Relaxed structures: Si3N4

In Si3N4, every Si atom was replaced by Ge, Zr, Sn or Hf. Each began in the structure of Si3N4, and the atoms and the lattice relaxed within its symmetry.

Hf3N4 (I-43d), relaxed in PBE (VASP):
{"group": "I-43d", "cell": {"a": 7.582}, "sites": [["Hf", "12b", 0, 0.25, 0.875], ["N", "16c", 0.025, 0.025, 0.025]]}
